Relaxed structures: ScGe2SbSe5

The amount of Ga in ScGe2SbSe5 was varied, by putting it in place of one Ge atom (site 2 of 2) in cells of 36 and 18 atoms. In each cell the atoms and the lattice relaxed.

Ga substituting for Ge (site 2 of 2) in ScGe2SbSe5 (P3m1), 12.5% Ga, relaxed in rev-vdW-DF2 (VASP):
{"group": "P3m1", "cell": {"a": 7.899, "c": 16.027}, "sites": [["Ga", "1a", 0, 0, 0.1085], ["Ge", "1b", "1/3", "2/3", 0.9089], ["Ge", "3d", 0.0016, 0.5008, 0.103], ["Ge", "3d", 0.3364, 0.1682, 0.8943], ["Sb", "1c", "2/3", "1/3", 0.6795], ["Sb", "3d", 0.1666, 0.3331, 0.6726], ["Sc", "1c", "2/3", "1/3", 0.3188], ["Sc", "3d", 0.1663, 0.3326, 0.3204], ["Se", "1a", 0, 0, 0.4052], ["Se", "1a", 0, 0, 0.8006], ["Se", "1b", "1/3", "2/3", 0.2155], ["Se", "1b", "1/3", "2/3", 0.5742], ["Se", "1c", "2/3", "1/3", 0.0071], ["Se", "3d", 0, 0.5, 0.801], ["Se", "3d", 0.1685, 0.337, 0.0062], ["Se", "3d", 0.3303, 0.1652, 0.2158], ["Se", "3d", 0.3352, 0.1676, 0.5765], ["Se", "3d", 0.5005, 0.0011, 0.404]]}

Ga substituting for Ge (site 2 of 2) in ScGe2SbSe5 (P3m1), 25% Ga, relaxed in rev-vdW-DF2 (VASP):
18
Lattice="3.942 0 0 -1.971 3.4139 0 0 0 32.024" pbc="T T T"
Se 0 0 0.078
Ga 1.971 1.138 1.657
Se 0 2.276 3.421
Sc 0 0 5.103
Se 1.971 1.138 6.459
Se 0 2.276 9.21
Sb 0 0 10.786
Se 1.971 1.138 12.826
Ge 0 2.276 14.361
Se 0 0 16.117
Ge 1.971 1.138 17.67
Se 0 2.276 19.449
Sc 0 0 21.138
Se 1.971 1.138 22.489
Se 0 2.276 25.271
Sb 0 0 26.877
Se 1.971 1.138 28.839
Ge 0 2.276 30.454
